Relaxed structures: Cd6Se4TeS

In Cd6Se4TeS, every Cd atom was replaced by Zn or Hg. Each began in the structure of Cd6Se4TeS, and the atoms and the lattice relaxed within its symmetry.

Cd6Se4TeS (C222), relaxed in PBEsol (VASP):
{"group": "C222", "cell": {"a": 6.116, "b": 18.315, "c": 6.115}, "sites": [["Cd", "4k", 0.25, 0.25, 0.2416], ["Cd", "8l", 0.2358, 0.4155, 0.7312], ["S", "2c", 0, 0.5, 0.5], ["Se", "4g", 0, 0.3344, 0], ["Se", "4h", 0, 0.169, 0.5], ["Te", "2a", 0, 0, 0]]}

Cd6Se4TeS (C222), relaxed in LDA (SIESTA):
{"group": "C222", "cell": {"a": 6.027, "b": 17.958, "c": 6.024}, "sites": [["Cd", "4k", 0.25, 0.25, 0.2381], ["Cd", "8l", 0.236, 0.4155, 0.7282], ["S", "2c", 0, 0.5, 0.5], ["Se", "4g", 0, 0.3353, 0], ["Se", "4h", 0, 0.1699, 0.5], ["Te", "2a", 0, 0, 0]]}

Zn6Se4TeS (C222), relaxed in r2SCAN (VASP):
{"group": "C222", "cell": {"a": 5.698, "b": 17.065, "c": 5.695}, "sites": [["S", "2c", 0, 0.5, 0.5], ["Se", "4g", 0, 0.334, 0], ["Se", "4h", 0, 0.1689, 0.5], ["Te", "2a", 0, 0, 0], ["Zn", "4k", 0.25, 0.25, 0.2411], ["Zn", "8l", 0.2341, 0.4154, 0.7301]]}

Zn6Se4TeS (C222), relaxed in LDA (SIESTA):
{"group": "C222", "cell": {"a": 5.602, "b": 16.783, "c": 5.59}, "sites": [["S", "2c", 0, 0.5, 0.5], ["Se", "4g", 0, 0.3348, 0], ["Se", "4h", 0, 0.1696, 0.5], ["Te", "2a", 0, 0, 0], ["Zn", "4k", 0.25, 0.25, 0.2386], ["Zn", "8l", 0.2326, 0.4157, 0.7264]]}

Hg6Se4TeS (C222), relaxed in PBEsol (VASP):
{"group": "C222", "cell": {"a": 6.168, "b": 18.43, "c": 6.178}, "sites": [["Hg", "4k", 0.25, 0.25, 0.2375], ["Hg", "8l", 0.2391, 0.4159, 0.73], ["S", "2c", 0, 0.5, 0.5], ["Se", "4g", 0, 0.3352, 0], ["Se", "4h", 0, 0.1696, 0.5], ["Te", "2a", 0, 0, 0]]}

Hg6Se4TeS (C222), relaxed in LDA (SIESTA):
{"group": "C222", "cell": {"a": 6.056, "b": 18.158, "c": 6.04}, "sites": [["Hg", "4k", 0.25, 0.25, 0.2396], ["Hg", "8l", 0.2368, 0.4161, 0.7299], ["S", "2c", 0, 0.5, 0.5], ["Se", "4g", 0, 0.3351, 0], ["Se", "4h", 0, 0.1691, 0.5], ["Te", "2a", 0, 0, 0]]}

Hg6Se4TeS (C222), held on the lattice of Cd6Se4TeS, relaxed in r2SCAN (VASP):
{"group": "C222", "cell": {"a": 6.168, "b": 18.475, "c": 6.164}, "sites": [["Hg", "4k", 0.25, 0.25, 0.2315], ["Hg", "8l", 0.2417, 0.4157, 0.7269], ["S", "2c", 0, 0.5, 0.5], ["Se", "4g", 0, 0.3363, 0], ["Se", "4h", 0, 0.1709, 0.5], ["Te", "2a", 0, 0, 0]]}

Hg6Se4TeS (C222), held on the lattice of Cd6Se4TeS, relaxed in PBEsol (VASP):
{"group": "C222", "cell": {"a": 6.116, "b": 18.314, "c": 6.115}, "sites": [["Hg", "4k", 0.25, 0.25, 0.2345], ["Hg", "8l", 0.2402, 0.4158, 0.7282], ["S", "2c", 0, 0.5, 0.5], ["Se", "4g", 0, 0.3359, 0], ["Se", "4h", 0, 0.1704, 0.5], ["Te", "2a", 0, 0, 0]]}

Hg6Se4TeS (C222), held on the lattice of Cd6Se4TeS, relaxed in LDA (SIESTA):
{"group": "C222", "cell": {"a": 6.027, "b": 17.959, "c": 6.023}, "sites": [["Hg", "4k", 0.25, 0.25, 0.238], ["Hg", "8l", 0.2373, 0.416, 0.729], ["S", "2c", 0, 0.5, 0.5], ["Se", "4g", 0, 0.3355, 0], ["Se", "4h", 0, 0.1696, 0.5], ["Te", "2a", 0, 0, 0]]}
